Relaxed structures: TiVGe

One point defect at a time was put into TiVGe: Ge vacancy; Ti-on-Ge antisite; N interstitial. The perfect cell has 30 atoms. Its lattice was held, and the atoms relaxed.

TiVGe (I4/mmm), relaxed in PBEsol:
{"group": "I4/mmm", "cell": {"a": 3.562, "c": 13.845}, "sites": [["Ge", "4e", 0, 0, 0.3647], ["Ti", "4e", 0, 0, 0.1759], ["V", "4c", 0, 0.5, 0]]}

A neutral Ge vacancy in TiVGe (I4/mmm), 30-atom cell, relaxed in r2SCAN:
{"group": "I4", "cell": {"a": 8.035, "c": 13.912}, "sites": [["Ge", "2a", 0, 0, 0.7671], ["Ge", "8c", 0.1001, 0.7004, 0.2643], ["Ge", "8c", 0.104, 0.6996, 0.5357], ["Ti", "2a", 0, 0, 0.2235], ["Ti", "2a", 0, 0, 0.5758], ["Ti", "8c", 0.0997, 0.7001, 0.7246], ["Ti", "8c", 0.1006, 0.6962, 0.0738], ["V", "4b", 0, 0.5, 0.4001], ["V", "8c", 0.0993, 0.2005, 0.3998], ["V", "8c", 0.0994, 0.1991, 0.9014]]}

A neutral Ge vacancy in TiVGe (I4/mmm), 30-atom cell, relaxed in PBEsol:
{"group": "I4", "cell": {"a": 7.966, "c": 13.845}, "sites": [["Ge", "2a", 0, 0, 0.767], ["Ge", "8c", 0.1001, 0.7003, 0.2644], ["Ge", "8c", 0.1027, 0.6993, 0.5357], ["Ti", "2a", 0, 0, 0.2218], ["Ti", "2a", 0, 0, 0.5764], ["Ti", "8c", 0.0999, 0.7, 0.7241], ["Ti", "8c", 0.1003, 0.6986, 0.0742], ["V", "4b", 0, 0.5, 0.4001], ["V", "8c", 0.099, 0.199, 0.9016], ["V", "8c", 0.0999, 0.2004, 0.3999]]}

A neutral Ti-on-Ge antisite in TiVGe (I4/mmm), 30-atom cell, relaxed in r2SCAN:
{"group": "I4", "cell": {"a": 8.035, "c": 13.912}, "sites": [["Ge", "2a", 0, 0, 0.7636], ["Ge", "8c", 0.1006, 0.6987, 0.2652], ["Ge", "8c", 0.1069, 0.7001, 0.5345], ["Ti", "2a", 0, 0, 0.0376], ["Ti", "2a", 0, 0, 0.23], ["Ti", "2a", 0, 0, 0.574], ["Ti", "8c", 0.1002, 0.6997, 0.724], ["Ti", "8c", 0.1023, 0.6892, 0.0761], ["V", "4b", 0, 0.5, 0.4005], ["V", "8c", 0.0977, 0.2006, 0.3997], ["V", "8c", 0.1012, 0.2, 0.8991]]}

A neutral Ti-on-Ge antisite in TiVGe (I4/mmm), 30-atom cell, relaxed in PBEsol:
{"group": "I4", "cell": {"a": 7.966, "c": 13.845}, "sites": [["Ge", "2a", 0, 0, 0.7639], ["Ge", "8c", 0.1004, 0.6989, 0.2651], ["Ge", "8c", 0.1067, 0.7005, 0.5346], ["Ti", "2a", 0, 0, 0.0376], ["Ti", "2a", 0, 0, 0.2287], ["Ti", "2a", 0, 0, 0.5749], ["Ti", "8c", 0.1001, 0.6999, 0.7236], ["Ti", "8c", 0.102, 0.6894, 0.0766], ["V", "4b", 0, 0.5, 0.4005], ["V", "8c", 0.0978, 0.2007, 0.3996], ["V", "8c", 0.1017, 0.2001, 0.8991]]}

A neutral N interstitial in TiVGe (I4/mmm), 30-atom cell, relaxed in r2SCAN:
{"group": "I4/m", "cell": {"a": 8.035, "c": 13.912}, "sites": [["Ge", "4e", 0, 0, 0.3604], ["Ge", "16i", 0.1004, 0.6933, 0.136], ["N", "2a", 0, 0, 0], ["Ti", "4e", 0, 0, 0.1647], ["Ti", "16i", 0.1044, 0.7014, 0.3245], ["V", "4c", 0, 0.5, 0], ["V", "8h", 0.088, 0.201, 0.5], ["V", "8h", 0.1139, 0.2146, 0]]}

A neutral N interstitial in TiVGe (I4/mmm), 30-atom cell, relaxed in PBEsol:
{"group": "I4/m", "cell": {"a": 7.966, "c": 13.845}, "sites": [["Ge", "4e", 0, 0, 0.3598], ["Ge", "16i", 0.1005, 0.6932, 0.1357], ["N", "2a", 0, 0, 0], ["Ti", "4e", 0, 0, 0.1643], ["Ti", "16i", 0.1046, 0.7013, 0.3237], ["V", "4c", 0, 0.5, 0], ["V", "8h", 0.0862, 0.201, 0.5], ["V", "8h", 0.1144, 0.215, 0]]}
